Relaxed structures: Cd4HgS2Se3

Films of Cd4HgS2Se3 with (11-20) faces were cut to different thicknesses. Each has the bulk's composition, and bare surfaces. Indices refer to the conventional cell of the ordered crystal (R3m). The in-plane lattice was held at the bulk's, and all atoms relaxed.

Cd4HgS2Se3 (R3m), relaxed in PBEsol (VASP):
{"group": "R3m", "cell": {"a": 4.242, "c": 51.947}, "sites": [["Cd", "3a", 0, 0, 0.0024], ["Cd", "3a", 0, 0, 0.1974], ["Cd", "3a", 0, 0, 0.3989], ["Cd", "3a", 0, 0, 0.801], ["Hg", "3a", 0, 0, 0.6003], ["S", "3a", 0, 0, 0.0511], ["S", "3a", 0, 0, 0.8497], ["Se", "3a", 0, 0, 0.2483], ["Se", "3a", 0, 0, 0.4497], ["Se", "3a", 0, 0, 0.6512]]}

The (11-20) surface of Cd4HgS2Se3 (R3m), 4.2 Å film, relaxed in r2SCAN (VASP):
20
Lattice="17.633 0.0007 0 -1.037 7.3327 0 0 0 15.1211" pbc="T T F"
Se 16.463 1.257 6.205
Se 12.277 5.678 6.176
Se 5.035 7.124 6.229
S 9.182 2.713 6.433
S 1.91 4.207 6.433
Hg 14.129 0.637 7.217
Cd 6.926 2.032 7.237
Cd -0.344 3.497 7.233
Cd 9.997 4.937 7.194
Cd 2.737 6.418 7.22
Cd 10.515 1.27 7.927
Cd 3.255 2.752 7.901
Hg 13.611 4.304 7.904
Cd 6.407 5.698 7.884
Cd -0.862 7.164 7.888
S 2.429 0.54 8.688
S 8.664 6.379 8.688
Se 12.795 2.012 8.945
Se 5.554 3.457 8.892
Se 15.945 4.924 8.916

The (11-20) surface of Cd4HgS2Se3 (R3m), 4.2 Å film, relaxed in PBEsol (VASP):
20
Lattice="17.488 0 0 -1.0288 7.2742 0 0 0 15.1211" pbc="T T F"
Se 16.33 1.259 6.207
Se 12.174 5.622 6.182
Se 4.995 7.069 6.224
S 9.106 2.684 6.424
S 1.904 4.169 6.424
Hg 14.013 0.622 7.211
Cd 6.865 2.021 7.242
Cd -0.336 3.485 7.239
Cd 9.905 4.893 7.199
Cd 2.712 6.366 7.22
Cd 10.419 1.256 7.922
Cd 3.227 2.729 7.901
Hg 13.499 4.259 7.91
Cd 6.35 5.658 7.879
Cd -0.85 7.122 7.882
S 2.418 0.531 8.697
S 8.591 6.321 8.697
Se 12.689 1.985 8.939
Se 5.509 3.432 8.897
Se 15.816 4.896 8.914

The (11-20) surface of Cd4HgS2Se3 (R3m), 6.4 Å film, relaxed in r2SCAN (VASP):
30
Lattice="17.633 0.0007 0 -1.037 7.3327 0 0 0 17.2421" pbc="T T F"
Se 12.359 5.486 6.219
Se 16.705 1.113 6.269
Se 5.188 6.949 6.28
S 9.296 2.607 6.448
S 2.038 4.099 6.45
Hg 14.257 0.538 6.858
Cd 6.935 2.023 6.875
Cd -0.334 3.552 6.901
Cd 9.912 4.957 6.919
Cd 2.74 6.424 6.931
Cd 17.587 0.181 8.621
S 2.522 0.502 8.621
Cd 10.195 1.582 8.621
Se 12.843 1.928 8.621
Cd 2.914 3.067 8.621
Se 5.572 3.427 8.621
Hg 13.102 4.651 8.621
Se 15.887 4.921 8.621
Cd 6.108 6.054 8.621
S 8.682 6.361 8.621
Cd -0.334 3.552 10.341
Cd 9.912 4.957 10.323
Cd 2.74 6.424 10.311
Hg 14.257 0.538 10.384
Cd 6.935 2.023 10.367
S 9.296 2.607 10.794
S 2.038 4.099 10.792
Se 16.705 1.113 10.973
Se 12.359 5.486 11.023
Se 5.188 6.949 10.962

The (11-20) surface of Cd4HgS2Se3 (R3m), 6.4 Å film, relaxed in PBEsol (VASP):
30
Lattice="17.488 0 0 -1.0288 7.2742 0 0 0 17.2421" pbc="T T F"
Se 12.26 5.435 6.234
Se 16.565 1.1 6.277
Se 5.145 6.89 6.286
S 9.225 2.58 6.451
S 2.032 4.063 6.454
Hg 14.13 0.531 6.88
Cd 6.882 2.002 6.905
Cd -0.319 3.515 6.93
Cd 9.834 4.912 6.953
Cd 2.717 6.372 6.964
Cd 17.43 0.197 8.621
S 2.49 0.509 8.621
Cd 10.093 1.578 8.621
Se 12.727 1.918 8.621
Cd 2.885 3.052 8.621
Se 5.522 3.409 8.621
Hg 13.02 4.604 8.621
Se 15.758 4.89 8.621
Cd 6.048 6.019 8.621
S 8.601 6.318 8.621
Cd 6.882 2.002 10.338
Cd -0.319 3.515 10.312
Cd 9.834 4.912 10.289
Cd 2.717 6.372 10.278
Hg 14.13 0.531 10.362
S 9.225 2.58 10.791
S 2.032 4.063 10.788
Se 16.565 1.1 10.965
Se 12.26 5.435 11.008
Se 5.145 6.89 10.956

The (11-20) surface of Cd4HgS2Se3 (R3m), 8.5 Å film, relaxed in r2SCAN (VASP):
40
Lattice="17.633 0.0007 0 -1.037 7.3327 0 0 0 19.3632" pbc="T T F"
Se 12.307 5.614 6.093
Se 16.616 1.109 6.2
Se 5.154 6.991 6.206
S 9.279 2.642 6.437
S 2.079 4.093 6.443
Cd 6.955 1.993 7.015
Cd -0.245 3.45 7.005
Hg 14.214 0.579 7.061
Cd 9.986 4.937 7.073
Cd 2.788 6.391 7.086
Hg 13.401 4.374 8.083
Cd 17.609 0.081 8.407
Cd 6.211 5.976 8.388
Cd 10.246 1.525 8.465
Cd 2.991 2.979 8.502
S 2.509 0.453 8.706
Se 5.617 3.401 8.744
Se 15.995 4.837 8.703
S 8.727 6.336 8.721
Se 12.856 1.905 8.834
Se 12.337 5.571 10.529
S 9.246 2.669 10.642
Se 5.098 7.067 10.619
Se 16.514 1.17 10.66
S 1.99 4.119 10.657
Cd 9.728 5.191 10.898
Cd 2.472 6.645 10.861
Cd 6.729 2.31 10.975
Cd 17.091 3.748 10.956
Hg 13.92 0.708 11.28
Cd 10.504 1.271 12.29
Cd 3.306 2.724 12.277
Hg 13.695 4.246 12.302
Cd 6.436 5.659 12.348
Cd -0.763 7.117 12.358
S 2.598 0.427 12.921
S 8.76 6.309 12.926
Se 5.672 3.325 13.157
Se 16.097 4.776 13.163
Se 12.825 1.948 13.27

The (11-20) surface of Cd4HgS2Se3 (R3m), 8.5 Å film, relaxed in PBEsol (VASP):
40
Lattice="17.488 0 0 -1.0288 7.2742 0 0 0 19.3632" pbc="T T F"
Se 12.218 5.526 6.129
Se 16.489 1.111 6.207
Se 5.111 6.931 6.219
S 9.202 2.604 6.453
S 2.064 4.061 6.46
Hg 14.101 0.547 7.039
Cd -0.243 3.43 7.044
Cd 6.897 1.968 7.054
Cd 9.907 4.879 7.106
Cd 2.769 6.337 7.124
Hg 13.276 4.392 8.205
Cd 17.469 0.105 8.409
Cd 6.156 5.933 8.394
Cd 10.147 1.506 8.481
Cd 2.961 2.964 8.513
S 2.491 0.46 8.716
Se 15.868 4.82 8.725
S 8.653 6.277 8.729
Se 12.748 1.876 8.803
Se 5.567 3.378 8.76
Se 16.383 1.183 10.638
S 9.167 2.64 10.634
S 1.976 4.097 10.647
Se 12.233 5.514 10.56
Se 5.052 7.015 10.604
Cd 2.447 6.601 10.85
Cd 9.633 5.143 10.882
Cd 6.67 2.296 10.969
Cd 16.954 3.742 10.954
Hg 13.791 0.755 11.159
Cd 3.283 2.699 12.239
Cd 10.422 1.242 12.257
Hg 13.587 4.184 12.324
Cd 6.383 5.606 12.309
Cd -0.758 7.067 12.319
S 2.579 0.424 12.903
S 8.688 6.242 12.91
Se 5.626 3.293 13.144
Se 12.732 1.888 13.234
Se 15.974 4.748 13.157
